Crystal record: Eu2IrGa3 (P63/mmc)

The starting structure is Materials Project mp-609413.

VASP relaxed the atoms and the lattice in PBE+U, with PBE PAW potentials (Ga_d, Eu, Ir), a 520 eV cutoff, Gaussian smearing of 0.1 eV, U = 6 eV on Eu f and 6×6×3 k-points along the computed cell's own vectors. The spins are collinear and spin–orbit coupling is left out, so no moment has an orbital part. An atom's moment is the part within a sphere round it, so the atoms' moments needn't add up to the cell's. In a test, a search of spin orders like the one below ended with antiparallel spins for three in four known antiferromagnets, and with parallel ones for seven in eight ferromagnets.

Computing times, on virtual CPUs of a shared Intel Xeon server
Method | k-points | Work | Runs | Total CPU time
PBE+U (VASP) | 6×6×3 | 1 cell of 12 atoms, relaxed | 7 | 19 h
A total includes any relaxation, mostly from another method's geometry, and further runs for band edges, spin states, other properties or references, whose cells and meshes can differ.

The PBE+U formation energy is against the pure elements, each relaxed by the same method, and has no fitted corrections. In a test on known compounds, such values lay typically 0.05 eV per atom from measured enthalpies, and over 0.18 in one case of ten. It doesn't show whether the crystal is stable against other compounds.

The crystal is hexagonal (P63/mmc). Its 12-atom cell in POSCAR format:
Eu2IrGa3
1.0
5.74 0 0
-2.87 4.971 0
0 0 8.7911
Ga Eu Ir
6 4 2
Direct
0.8421 0.6841 0.25
0.8421 0.1579 0.25
0.1579 0.8421 0.75
0.3159 0.1579 0.25
0.6841 0.8421 0.75
0.1579 0.3159 0.75
0.3333 0.6667 0.4486
0.6667 0.3333 0.9486
0.3333 0.6667 0.0514
0.6667 0.3333 0.5514
0 0 0
0 0 0.5

Spin moments in μB, in the same order of atoms:
PBE+U: 0.00 0.00 0.00 0.00 0.00 0.00 6.74 6.74 6.74 6.74 −0.06 −0.06

Net spin moment of the 12-atom cell: PBE+U gives 28.61 μB
Formation energy: PBE+U gives −0.556 eV/atom
Volume: PBE+U gives 20.90 Å³ per atom

In PBE+U the state given has parallel spins, and no gap or one of under 0.1 eV. Its spins started with sizes of 7 μB on Eu. The crystal was first relaxed from a start with parallel spins, and two other patterns of signs were then tried at that geometry. The first state is the one given. The nearest other had antiparallel spins that cancel, and lay 3 meV per atom of Eu above it. So small a difference leaves the true order open. The relaxation kept the symmetry of the atoms and their starting spins. Any distortions of under 0.02 Å were then averaged out.

The measured lattice constant a is 5.6785 Å at 293 K (Sichevych et al., 2006; one of 2 reports), while PBE+U gives 5.740 Å. The measured lattice constant c is 8.6911 Å at 293 K (Sichevych et al., 2006; one of 2 reports), while PBE+U gives 8.791 Å.